Relaxed structures: Cd3HgTe4

Films of Cd3HgTe4 with (010) faces were cut to different thicknesses. Each has the bulk's composition, and bare surfaces. Indices refer to the conventional cell of the ordered crystal (Cm). On the hexagonal axes of the simpler crystal in which Cd and Hg aren't told apart, (010) is of the type {11-20}. The in-plane lattice was held at the bulk's, and all atoms relaxed.

Cd3HgTe4 (Cm), relaxed in PBEsol (Quantum ESPRESSO):
{"group": "Cm", "cell": {"a": 17.045, "b": 4.601, "c": 7.953, "beta": 117.81}, "sites": [["Cd", "2a", 0.2498, 0.5, 0.4163], ["Cd", "2a", 0.2503, 0, 0.9174], ["Cd", "2a", 0.4997, 0.5, 0.3329], ["Hg", "2a", 0.4996, 0, 0.8327], ["Te", "2a", 0.0627, 0.5, 0.2304], ["Te", "2a", 0.0631, 0, 0.7292], ["Te", "2a", 0.312, 0, 0.6451], ["Te", "2a", 0.3127, 0.5, 0.146]]}

The (010) surface of Cd3HgTe4 (Cm), 4.6 Å film, relaxed in PBEsol (Quantum ESPRESSO):
16
Lattice="15.0769 -0.0005 0 -0.0006 7.953 0 0 0 15.2971" pbc="T T F"
Te 6.437 1.254 6.233
Te 2.686 6.697 6.244
Te 10.229 6.709 6.248
Te 14.008 1.258 6.257
Cd 3.895 1.001 7.303
Cd 11.462 1.004 7.306
Hg 0.139 6.929 7.313
Cd 7.68 6.959 7.289
Cd 0.142 2.983 8.008
Hg 7.677 2.952 7.984
Cd 3.923 4.98 7.991
Cd 11.433 4.977 7.994
Te 2.691 2.733 9.049
Te 6.47 5.235 9.041
Te 10.225 2.72 9.053
Te 13.975 5.23 9.064

The (010) surface of Cd3HgTe4 (Cm), 6.9 Å film, relaxed in PBEsol (Quantum ESPRESSO):
24
Lattice="15.0769 -0.0005 0 -0.0006 7.953 0 0 0 17.5943" pbc="T T F"
Te 6.545 1.486 6.294
Te 14.085 1.509 6.325
Te 2.788 6.439 6.328
Te 10.325 6.48 6.322
Cd 3.953 0.879 7.012
Cd 11.489 0.914 7.028
Hg 0.202 7.089 7.017
Cd 7.726 7.053 7.019
Hg 7.337 2.445 8.797
Te 2.714 2.649 8.797
Cd 14.904 2.564 8.797
Te 10.233 2.681 8.797
Te 6.494 5.274 8.797
Te 14.012 5.298 8.797
Cd 3.627 5.394 8.797
Cd 11.14 5.427 8.797
Cd 3.953 0.879 10.582
Cd 11.489 0.914 10.567
Hg 0.202 7.089 10.577
Cd 7.726 7.053 10.575
Te 6.545 1.486 11.3
Te 14.085 1.509 11.269
Te 2.788 6.439 11.266
Te 10.325 6.48 11.272

The (010) surface of Cd3HgTe4 (Cm), 9.2 Å film, relaxed in PBEsol (Quantum ESPRESSO):
32
Lattice="15.0769 -0.0005 0 -0.0006 7.953 0 0 0 19.8914" pbc="T T F"
Te 6.555 1.432 6.276
Te 14.095 1.444 6.278
Te 2.806 6.508 6.281
Te 10.33 6.529 6.289
Cd 3.994 0.886 7.131
Cd 11.536 0.897 7.135
Hg 0.236 7.07 7.092
Cd 7.77 7.068 7.14
Hg 7.428 2.559 8.666
Cd 14.961 2.592 8.665
Cd 3.67 5.356 8.667
Cd 11.194 5.369 8.669
Te 14.042 5.286 8.835
Te 2.734 2.668 8.854
Te 10.283 2.673 8.871
Te 6.514 5.283 8.864
Te 14.052 1.306 11.027
Te 2.745 6.65 11.021
Te 10.272 6.644 11.038
Te 6.504 1.31 11.057
Cd 3.656 1.393 11.222
Cd 11.209 1.379 11.224
Hg 14.966 6.535 11.225
Cd 7.422 6.569 11.226
Cd 0.232 3.091 12.752
Hg 7.775 3.093 12.8
Cd 3.997 4.874 12.756
Cd 11.533 4.862 12.76
Te 10.345 2.532 13.61
Te 2.792 2.553 13.602
Te 6.556 5.421 13.614
Te 14.093 5.409 13.616

The (010) surface of Cd3HgTe4 (Cm), 11.5 Å film, relaxed in PBEsol (Quantum ESPRESSO):
40
Lattice="15.0769 -0.0005 0 -0.0006 7.953 0 0 0 22.1885" pbc="T T F"
Te 6.584 1.451 6.286
Te 14.126 1.469 6.315
Te 2.836 6.475 6.32
Te 10.363 6.508 6.312
Cd 4.022 0.871 7.098
Cd 11.557 0.893 7.105
Hg 0.264 7.083 7.07
Cd 7.794 7.073 7.1
Hg 7.443 2.544 8.705
Cd 14.982 2.591 8.727
Cd 3.688 5.358 8.737
Cd 11.212 5.386 8.724
Te 2.75 2.669 8.797
Te 10.292 2.691 8.805
Te 6.527 5.271 8.8
Te 14.053 5.28 8.788
Cd 3.671 1.333 11.094
Te 6.513 1.328 11.094
Cd 11.217 1.349 11.094
Te 14.056 1.348 11.094
Te 2.754 6.611 11.094
Cd 7.449 6.608 11.094
Te 10.288 6.631 11.094
Hg 14.981 6.617 11.094
Te 2.75 2.669 13.391
Te 10.292 2.691 13.384
Te 6.527 5.271 13.389
Te 14.053 5.28 13.4
Hg 7.443 2.544 13.483
Cd 14.982 2.591 13.462
Cd 3.688 5.358 13.452
Cd 11.212 5.386 13.464
Cd 4.022 0.871 15.091
Cd 11.557 0.893 15.084
Hg 0.264 7.083 15.118
Cd 7.794 7.073 15.088
Te 6.584 1.451 15.903
Te 14.126 1.469 15.874
Te 2.836 6.475 15.868
Te 10.363 6.508 15.876
